Crystal record: KNaVO3 (C2/c)

The starting structure is that of KNaTiO3 (C2/c), with Ti replaced by V.

VASP relaxed the atoms and the lattice in PBE+U, with PBE PAW potentials (O, Na_pv, K_sv, V_pv), a 520 eV cutoff, Gaussian smearing of 0.05 eV, U = 3.25 eV on V d and 5×5×4 k-points along the computed cell's own vectors. r2SCAN was run once at that geometry, with no U, from the same starting spins. The spins are collinear and spin–orbit coupling is left out, so no moment has an orbital part. An atom's moment is the part within a sphere round it, so the atoms' moments needn't add up to the cell's. In a test, such moments on V to Ni lay typically 0.2 to 0.4 μB from measured ordered moments. In a test, a search of spin orders like the one below ended with antiparallel spins for three in four known antiferromagnets, and with parallel ones for seven in eight ferromagnets.

Computing times, on virtual CPUs of a shared server
Method | k-points | Work | Runs | Total CPU time
PBE+U (VASP) | 5×5×4 | 1 cell of 12 atoms, relaxed | 6 | 2.1 h
r2SCAN (VASP) | 5×5×4 | 1 cell of 12 atoms, fixed geometry | 1 | 25 min
A total includes any relaxation, mostly from another method's geometry, and further runs for band edges, spin states, other properties or references, whose cells and meshes can differ.

The PBE+U formation energy is against the pure elements, each relaxed by the same method but with no U on V. It includes the fitted corrections of Wang et al. (2021) that the Materials Project uses: −0.687 eV for each O and −1.700 eV for each V. In a test on known compounds, such values lay typically 0.05 eV per atom from measured enthalpies, and over 0.18 in one case of ten. It doesn't show whether the crystal is stable against other compounds.

The crystal is monoclinic (C2/c). Its 12-atom cell in JSON:
{"lattice_angstrom": [[2.9131, -5.5415, -0.0412], [2.9131, 5.5415, -0.0412], [-0.7863, 0.0, 5.439]], "species": ["O", "O", "O", "O", "O", "O", "Na", "Na", "K", "K", "V", "V"], "fractional": [[0.24, 0.1788, 0.491], [0.1788, 0.24, 0.991], [0.8212, 0.76, 0.009], [0.76, 0.8212, 0.509], [0.7863, 0.2137, 0.25], [0.2137, 0.7863, 0.75], [0.5738, 0.4262, 0.25], [0.4262, 0.5738, 0.75], [0.2588, 0.7412, 0.25], [0.7412, 0.2588, 0.75], [0.0557, 0.9443, 0.75], [0.9443, 0.0557, 0.25]]}

Spin moments in μB, in the same order of atoms:
PBE+U: −0.01 −0.01 −0.01 −0.01 −0.06 −0.06 0.00 0.00 0.00 0.00 1.04 1.04
r2SCAN: 0.00 0.00 0.00 0.00 −0.07 −0.07 0.00 0.00 0.00 0.00 1.01 1.01

Property | Method and value
Net spin moment of the 12-atom cell | PBE+U gives 2.00 μB, r2SCAN gives 2.00 μB
Formation energy | PBE+U gives −2.309 eV/atom
Volume | PBE+U gives 14.60 Å³ per atom

In PBE+U the state given has parallel spins, and a gap at the computed k-points. Its spins started with sizes of 3 μB on V. The crystal was first relaxed from a start with parallel spins, and two other patterns of signs were then tried at that geometry. The first state is the one given. The nearest other had antiparallel spins that cancel, and lay within 1 meV per atom of V of it, above or below. So small a difference leaves the true order open. The relaxation kept the symmetry of the atoms and their starting spins. Any distortions of under 0.02 Å were then averaged out.